Relaxed structures: Hf2Si

The amount of Nb in Hf2Si was varied, by putting it in place of one Hf atom in cells of 24 and 6 atoms. In each cell the atoms and the lattice relaxed.

Hf2Si (I4/mcm), relaxed in SOGGA11 (VASP):
{"group": "I4/mcm", "cell": {"a": 6.661, "c": 5.267}, "sites": [["Hf", "8h", 0.1566, 0.3434, 0.5], ["Si", "4a", 0, 0, 0.25]]}

Hf2Si (I4/mcm), relaxed in HSE12+SOC (our DFT code):
{"group": "I4/mcm", "cell": {"a": 6.574, "c": 5.171}, "sites": [["Hf", "8h", 0.1563, 0.3437, 0.5], ["Si", "4a", 0, 0, 0.25]]}

Hf2Si (I4/mcm), relaxed in optB88-vdW (CP2K):
{"group": "I4/mcm", "cell": {"a": 6.571, "c": 5.204}, "sites": [["Hf", "8h", 0.1568, 0.3432, 0.5], ["Si", "4a", 0, 0, 0.25]]}

Nb substituting for Hf in Hf2Si (I4/mcm), 6.25% Nb, relaxed in r2SCAN (our DFT code):
{"group": "Imm2", "cell": {"a": 9.21, "b": 10.337, "c": 9.255}, "sites": [["Hf", "2a", 0, 0, 0.1566], ["Hf", "2a", 0, 0, 0.8422], ["Hf", "2b", 0, 0.5, 0.8489], ["Hf", "4c", 0.1566, 0.5, 0.4997], ["Hf", "4c", 0.1579, 0, 0.5001], ["Hf", "4d", 0, 0.249, 0.6561], ["Hf", "4d", 0, 0.2509, 0.3422], ["Hf", "8e", 0.1573, 0.2494, 0.0002], ["Nb", "2b", 0, 0.5, 0.1592], ["Si", "8e", 0.2472, 0.3767, 0.249], ["Si", "8e", 0.2498, 0.3751, 0.75]]}

Nb substituting for Hf in Hf2Si (I4/mcm), 6.25% Nb, relaxed in PBEsol (our DFT code):
{"group": "Imm2", "cell": {"a": 9.142, "b": 10.286, "c": 9.188}, "sites": [["Hf", "2a", 0, 0, 0.1566], ["Hf", "2a", 0, 0, 0.842], ["Hf", "2b", 0, 0.5, 0.8493], ["Hf", "4c", 0.1567, 0.5, 0.4997], ["Hf", "4c", 0.1581, 0, 0.5001], ["Hf", "4d", 0, 0.2489, 0.6562], ["Hf", "4d", 0, 0.2508, 0.3423], ["Hf", "8e", 0.1575, 0.2494, 0.0001], ["Nb", "2b", 0, 0.5, 0.1595], ["Si", "8e", 0.2471, 0.3766, 0.249], ["Si", "8e", 0.2497, 0.3751, 0.75]]}

Nb substituting for Hf in Hf2Si (I4/mcm), 6.25% Nb, relaxed in SOGGA11 (VASP):
{"group": "Imm2", "cell": {"a": 9.35, "b": 10.513, "c": 9.398}, "sites": [["Hf", "2a", 0, 0, 0.1565], ["Hf", "2a", 0, 0, 0.8424], ["Hf", "2b", 0, 0.5, 0.8523], ["Hf", "4c", 0.1567, 0.5, 0.4997], ["Hf", "4c", 0.1576, 0, 0.5001], ["Hf", "4d", 0, 0.249, 0.6558], ["Hf", "4d", 0, 0.2513, 0.3419], ["Hf", "8e", 0.1576, 0.2489, 0.0001], ["Nb", "2b", 0, 0.5, 0.1587], ["Si", "8e", 0.2463, 0.3775, 0.2484], ["Si", "8e", 0.2496, 0.3754, 0.7502]]}

Nb substituting for Hf in Hf2Si (I4/mcm), 6.25% Nb, relaxed in HSE06 (our DFT code):
{"group": "Imm2", "cell": {"a": 9.236, "b": 10.345, "c": 9.285}, "sites": [["Hf", "2a", 0, 0, 0.1564], ["Hf", "2a", 0, 0, 0.8426], ["Hf", "2b", 0, 0.5, 0.8495], ["Hf", "4c", 0.1563, 0.5, 0.4996], ["Hf", "4c", 0.1577, 0, 0.5001], ["Hf", "4d", 0, 0.249, 0.6558], ["Hf", "4d", 0, 0.2511, 0.3423], ["Hf", "8e", 0.1571, 0.2493, 0.0003], ["Nb", "2b", 0, 0.5, 0.159], ["Si", "8e", 0.2468, 0.3768, 0.2489], ["Si", "8e", 0.2498, 0.375, 0.7501]]}

Nb substituting for Hf in Hf2Si (I4/mcm), 25% Nb, relaxed in r2SCAN (our DFT code):
6
Lattice="0 0 5.1721 3.2488 3.2488 2.586 -3.1906 3.1906 2.586" pbc="T T T"
Hf -0.98 2.211 2.586
Si 3.24 3.24 3.879
Hf 1.05 2.199 5.172
Hf -0.992 4.24 5.172
Si 3.24 3.24 6.465
Nb 1.055 4.246 7.758

Nb substituting for Hf in Hf2Si (I4/mcm), 25% Nb, relaxed in PBEsol (our DFT code):
6
Lattice="0 0 5.1476 3.2266 3.2266 2.5738 -3.1662 3.1662 2.5738" pbc="T T T"
Hf -0.968 2.199 2.574
Si 3.216 3.216 3.861
Hf 1.042 2.183 5.148
Hf -0.983 4.208 5.148
Si 3.216 3.216 6.435
Nb 1.05 4.216 7.721

Nb substituting for Hf in Hf2Si (I4/mcm), 25% Nb, relaxed in LDA (VASP):
6
Lattice="0 0 5.1216 3.2048 3.2048 2.5608 -3.1425 3.1425 2.5608" pbc="T T T"
Hf -0.957 2.185 2.561
Si 3.195 3.195 3.841
Hf 1.033 2.17 5.122
Hf -0.973 4.176 5.122
Si 3.195 3.195 6.402
Nb 1.041 4.183 7.682

Nb substituting for Hf in Hf2Si (I4/mcm), 25% Nb, relaxed in SOGGA11 (VASP):
6
Lattice="0 0 5.2533 3.2893 3.2893 2.6267 -3.2284 3.2284 2.6267" pbc="T T T"
Hf -0.98 2.249 2.627
Si 3.278 3.278 3.94
Hf 1.067 2.223 5.253
Hf -1.006 4.296 5.253
Si 3.278 3.278 6.567
Nb 1.062 4.291 7.88

Nb substituting for Hf in Hf2Si (I4/mcm), 25% Nb, relaxed in HSE06 (our DFT code):
6
Lattice="0 0 5.1762 3.2548 3.2548 2.5881 -3.1916 3.1916 2.5881" pbc="T T T"
Hf -0.98 2.212 2.588
Si 3.246 3.246 3.882
Hf 1.056 2.202 5.176
Hf -0.99 4.247 5.176
Si 3.246 3.246 6.47
Nb 1.058 4.249 7.764

Nb substituting for Hf in Hf2Si (I4/mcm), 25% Nb, relaxed in HSE12+SOC (our DFT code):
6
Lattice="0 0 5.1692 3.252 3.252 2.5846 -3.1887 3.1887 2.5846" pbc="T T T"
Hf -0.98 2.208 2.585
Si 3.244 3.244 3.877
Hf 1.056 2.2 5.169
Hf -0.989 4.244 5.169
Si 3.244 3.244 6.462
Nb 1.056 4.245 7.754

Nb substituting for Hf in Hf2Si (I4/mcm), 25% Nb, relaxed in optB88-vdW (CP2K):
6
Lattice="0 0 5.2049 3.2549 3.2549 2.6024 -3.205 3.205 2.6024" pbc="T T T"
Hf -0.982 2.223 2.602
Si 3.247 3.247 3.904
Hf 1.05 2.205 5.205
Hf -1 4.255 5.205
Si 3.247 3.247 6.506
Nb 1.048 4.253 7.807
